Relaxed structures: HfSnS2Te2

One point defect at a time was put into HfSnS2Te2: S vacancy; Te vacancy; Sn-on-Hf antisite. The perfect cell has 24 atoms. Its lattice was held, and the atoms relaxed.

HfSnS2Te2 (P-3m1), relaxed in optB88-vdW (CP2K):
{"group": "P-3m1", "cell": {"a": 3.877, "c": 12.565}, "sites": [["Hf", "1b", 0, 0, 0.5], ["S", "2d", "1/3", "2/3", 0.1165], ["Sn", "1a", 0, 0, 0], ["Te", "2d", "1/3", "2/3", 0.645]]}

A neutral S vacancy in HfSnS2Te2 (P-3m1), 24-atom cell, relaxed in r2SCAN+D3(BJ) (our DFT code):
23
Lattice="7.6016 0 0 -3.8008 6.5831 0 0 0 12.6574" pbc="T T T"
Sn 3.797 0.015 0.015
Sn -0.003 0.182 0.572
S 3.797 2.258 1.382
S -1.729 5.221 1.45
S 1.722 5.221 1.45
Te 1.891 1.057 4.462
Te 5.704 1.057 4.462
Te -0.003 4.327 4.502
Te 3.797 4.342 4.491
Hf 1.9 3.249 6.317
Hf 5.695 3.249 6.317
Hf -0.003 6.539 6.282
Hf 3.797 6.541 6.306
Te -0.003 2.143 8.135
Te 3.797 2.144 8.126
Te -1.896 5.456 8.123
Te 1.889 5.456 8.123
S -0.003 4.363 11.172
S 3.797 4.727 11.215
S 1.907 1.174 11.312
S 5.688 1.174 11.312
Sn 2.068 3.412 12.412
Sn 5.527 3.412 12.412

A neutral S vacancy in HfSnS2Te2 (P-3m1), 24-atom cell, relaxed in rVV10 (our DFT code):
23
Lattice="7.7429 0 0 -3.8714 6.7055 0 0 0 12.5142" pbc="T T T"
Sn 3.868 0.024 0.016
Sn -0.003 0.186 0.581
S 3.868 2.3 1.421
S -1.761 5.322 1.492
S 1.755 5.322 1.492
Te 1.924 1.077 4.364
Te 5.812 1.077 4.364
Te -0.003 4.398 4.42
Te 3.868 4.42 4.406
Hf -0.003 6.658 6.203
Hf 3.868 6.659 6.237
Hf 1.937 3.306 6.254
Hf 5.799 3.306 6.254
Te -0.003 2.18 8.089
Te 3.868 2.177 8.077
Te -1.929 5.561 8.073
Te 1.922 5.561 8.073
S -0.003 4.453 10.988
S 3.868 4.803 11.037
S 1.929 1.197 11.136
S 5.807 1.197 11.136
Sn 2.098 3.48 12.268
Sn 5.638 3.48 12.268

A neutral S vacancy in HfSnS2Te2 (P-3m1), 24-atom cell, relaxed in vdW-DF2 (VASP):
23
Lattice="7.9761 0 0 -3.9881 6.9075 0 0 0 13.0342" pbc="T T T"
Sn 3.985 0.056 0.017
Sn -0.003 0.113 0.58
S 3.985 2.411 1.423
S -1.811 5.436 1.505
S 1.805 5.436 1.505
Te 1.985 1.104 4.646
Te 5.984 1.104 4.646
Te -0.003 4.535 4.688
Te 3.985 4.549 4.683
Hf 1.994 3.403 6.51
Hf 5.976 3.403 6.51
Hf -0.003 6.851 6.466
Hf 3.985 6.855 6.494
Te -0.003 2.242 8.325
Te 3.985 2.239 8.317
Te -1.99 5.719 8.313
Te 1.983 5.719 8.313
S -0.003 4.581 11.484
S 3.985 4.934 11.536
S 1.974 1.299 11.661
S 5.995 1.299 11.661
Sn 2.159 3.604 12.772
Sn 5.81 3.604 12.772

A neutral S vacancy in HfSnS2Te2 (P-3m1), 24-atom cell, relaxed in optB88-vdW (CP2K):
23
Lattice="7.7537 0 0 -3.8769 6.7149 0 0 0 12.5652" pbc="T T T"
Sn 3.873 0.025 0.009
Sn -0.003 0.163 0.6
S 3.873 2.305 1.414
S -1.752 5.306 1.493
S 1.745 5.306 1.493
Te 1.931 1.085 4.42
Te 5.816 1.085 4.42
Te -0.003 4.416 4.475
Te 3.873 4.431 4.457
Hf -0.003 6.68 6.24
Hf 1.936 3.316 6.284
Hf 5.811 3.316 6.284
Hf 3.873 6.67 6.261
Te -0.003 2.188 8.094
Te 3.873 2.189 8.087
Te -1.934 5.574 8.078
Te 1.928 5.574 8.078
S -0.003 4.465 11.015
S 3.873 4.811 11.085
S 1.924 1.195 11.18
S 5.823 1.195 11.18
Sn 2.097 3.481 12.303
Sn 5.65 3.481 12.303

A neutral Te vacancy in HfSnS2Te2 (P-3m1), 24-atom cell, relaxed in r2SCAN+D3(BJ) (our DFT code):
{"group": "P3m1", "cell": {"a": 7.602, "c": 12.657}, "sites": [["Hf", "1c", "2/3", "1/3", 0.5015], ["Hf", "3d", 0.1627, 0.3255, 0.5019], ["S", "1a", 0, 0, 0.8864], ["S", "1b", "1/3", "2/3", 0.1111], ["S", "3d", 0.0004, 0.5002, 0.8869], ["S", "3d", 0.3306, 0.1653, 0.1118], ["Sn", "1c", "2/3", "1/3", 0], ["Sn", "3d", 0.1665, 0.333, 0.9991], ["Te", "1b", "1/3", "2/3", 0.6398], ["Te", "3d", 0.003, 0.5015, 0.3577], ["Te", "3d", 0.334, 0.167, 0.6454]]}

A neutral Te vacancy in HfSnS2Te2 (P-3m1), 24-atom cell, relaxed in rVV10 (our DFT code):
{"group": "P3m1", "cell": {"a": 7.743, "c": 12.514}, "sites": [["Hf", "1c", "2/3", "1/3", 0.499], ["Hf", "3d", 0.1656, 0.3311, 0.5014], ["S", "1a", 0, 0, 0.8825], ["S", "1b", "1/3", "2/3", 0.1161], ["S", "3d", 0.0028, 0.5014, 0.8831], ["S", "3d", 0.3272, 0.1636, 0.1176], ["Sn", "1c", "2/3", "1/3", 0.0014], ["Sn", "3d", 0.1664, 0.3327, 0], ["Te", "1b", "1/3", "2/3", 0.6436], ["Te", "3d", 0.0031, 0.5015, 0.353], ["Te", "3d", 0.3327, 0.1664, 0.6465]]}

A neutral Te vacancy in HfSnS2Te2 (P-3m1), 24-atom cell, relaxed in vdW-DF2 (VASP):
{"group": "P3m1", "cell": {"a": 7.976, "c": 13.034}, "sites": [["Hf", "1c", "2/3", "1/3", 0.4976], ["Hf", "3d", 0.1693, 0.3387, 0.5034], ["S", "1a", 0, 0, 0.8862], ["S", "1b", "1/3", "2/3", 0.1127], ["S", "3d", 0.0052, 0.5026, 0.8869], ["S", "3d", 0.3249, 0.1625, 0.1139], ["Sn", "1c", "2/3", "1/3", 0.0014], ["Sn", "3d", 0.1663, 0.3327, 0.0001], ["Te", "1b", "1/3", "2/3", 0.6419], ["Te", "3d", 0.0031, 0.5016, 0.3599], ["Te", "3d", 0.3317, 0.1659, 0.6381]]}

A neutral Te vacancy in HfSnS2Te2 (P-3m1), 24-atom cell, relaxed in optB88-vdW (CP2K):
{"group": "P3m1", "cell": {"a": 7.754, "c": 12.565}, "sites": [["Hf", "1c", "2/3", "1/3", 0.4988], ["Hf", "3d", 0.1673, 0.3346, 0.5029], ["S", "1a", 0, 0, 0.8821], ["S", "1b", "1/3", "2/3", 0.1155], ["S", "3d", 0.0026, 0.5013, 0.8827], ["S", "3d", 0.3274, 0.1637, 0.1169], ["Sn", "1c", "2/3", "1/3", 0.0011], ["Sn", "3d", 0.1664, 0.3328, 0.9994], ["Te", "1b", "1/3", "2/3", 0.6442], ["Te", "3d", 0.0031, 0.5016, 0.3559], ["Te", "3d", 0.3325, 0.1662, 0.644]]}

A neutral Sn-on-Hf antisite in HfSnS2Te2 (P-3m1), 24-atom cell, relaxed in r2SCAN+D3(BJ) (our DFT code):
{"group": "P-3m1", "cell": {"a": 7.602, "c": 12.657}, "sites": [["Hf", "3f", 0, 0.5, 0.5], ["S", "2d", "1/3", "2/3", 0.8875], ["S", "6i", 0.1668, 0.3336, 0.1118], ["Sn", "1a", 0, 0, 0], ["Sn", "1b", 0, 0, 0.5], ["Sn", "3e", 0, 0.5, 0], ["Te", "2d", "1/3", "2/3", 0.356], ["Te", "6i", 0.1713, 0.3426, 0.6456]]}

A neutral Sn-on-Hf antisite in HfSnS2Te2 (P-3m1), 24-atom cell, relaxed in rVV10 (our DFT code):
{"group": "P-3m1", "cell": {"a": 7.743, "c": 12.514}, "sites": [["Hf", "3f", 0, 0.5, 0.5], ["S", "2d", "1/3", "2/3", 0.8827], ["S", "6i", 0.1667, 0.3335, 0.1163], ["Sn", "1a", 0, 0, 0], ["Sn", "1b", 0, 0, 0.5], ["Sn", "3e", 0, 0.5, 0], ["Te", "2d", "1/3", "2/3", 0.3523], ["Te", "6i", 0.173, 0.3461, 0.6498]]}

A neutral Sn-on-Hf antisite in HfSnS2Te2 (P-3m1), 24-atom cell, relaxed in vdW-DF2 (VASP):
{"group": "P-3m1", "cell": {"a": 7.976, "c": 13.034}, "sites": [["Hf", "3f", 0, 0.5, 0.5], ["S", "2d", "1/3", "2/3", 0.8874], ["S", "6i", 0.1667, 0.3334, 0.1124], ["Sn", "1a", 0, 0, 0], ["Sn", "1b", 0, 0, 0.5], ["Sn", "3e", 0, 0.5, 0], ["Te", "2d", "1/3", "2/3", 0.359], ["Te", "6i", 0.1739, 0.3479, 0.6435]]}

A neutral Sn-on-Hf antisite in HfSnS2Te2 (P-3m1), 24-atom cell, relaxed in optB88-vdW (CP2K):
{"group": "P-3m1", "cell": {"a": 7.754, "c": 12.565}, "sites": [["Hf", "3f", 0, 0.5, 0.5], ["S", "2d", "1/3", "2/3", 0.8831], ["S", "6i", 0.1668, 0.3335, 0.1161], ["Sn", "1a", 0, 0, 0], ["Sn", "1b", 0, 0, 0.5], ["Sn", "3e", 0, 0.5, 0], ["Te", "2d", "1/3", "2/3", 0.3546], ["Te", "6i", 0.1735, 0.3469, 0.648]]}
